Tetragonal PbAl2HfO6 from first principles

The starting structure is that of LaAlO3 (Pm-3m), with La replaced by equal parts of Pb and Hf in one ordered arrangement.

Method
VASP relaxed the cell in PBE, with PBE PAW potentials (O, Al, Hf_pv, Pb_d), a 520 eV cutoff, Gaussian smearing of 0.02 eV. That geometry also served for the hybrid HSE06@PBE (GPAW) and LAK (VASP). A copy was also relaxed with the machine-learned potential MACE-MPA-0.

Computing times, on virtual CPUs of a shared server
Method | k-points | One run
PBE (VASP) | 6×6×3 | not given
LAK (VASP) | 6×6×3 | not given
HSE06@PBE (GPAW) | 4×4×2 | 3.7 min on 2 CPUs
MACE-MPA-0 | n/a | under 1 s on 1 CPU
One run is the wall time to compute the 10-atom cell from scratch, at fixed geometry with those k-points, plus any analysis of its bands, orbitals and charges, which differs between methods.

A machine-learned potential finds that this structure, once disturbed, distorts and gains at least 152 meV per atom. Spin-orbit coupling is left out of the properties listed below, though the crystal holds Pb.

Properties
Property | Method and value
Band gap (eV) | PBE gives 2.21, HSE06@PBE gives 3.52, LAK gives 2.71
Formation energy (eV/atom) | PBE gives −2.487, MACE-MPA-0 gives −2.625
Volume per atom (Å³) | PBE gives 10.39, MACE-MPA-0 gives 10.54
Bulk modulus (GPa) | PBE gives 193, MACE-MPA-0 gives 170
Harmonic-mean electron mass (m_e) | PBE gives 0.504, LAK gives 0.584
Long-wavelength refractive index | PBE gives 2.50

In PBE the gap is indirect; the valence edge is mainly O p; the conduction edge is mainly Hf d.

Stability
At 0 K, PBE finds it unstable, with imaginary vibration at the zone centre (down to 220i cm⁻¹).

Structure
The crystal is tetragonal (P4/mmm). Its primitive cell in POSCAR format:
PbAl2HfO6
1.0
3.7186 0 0
0 3.7186 0
0 0 7.5144
O Al Hf Pb
6 2 1 1
Direct
0.5 0 0.7121
0 0.5 0.7121
0 0 0
0.5 0 0.2879
0 0.5 0.2879
0 0 0.5
0 0 0.7428
0 0 0.2572
0.5 0.5 0.5
0.5 0.5 0

Al has 6 O at 1.82 to 1.93 Å.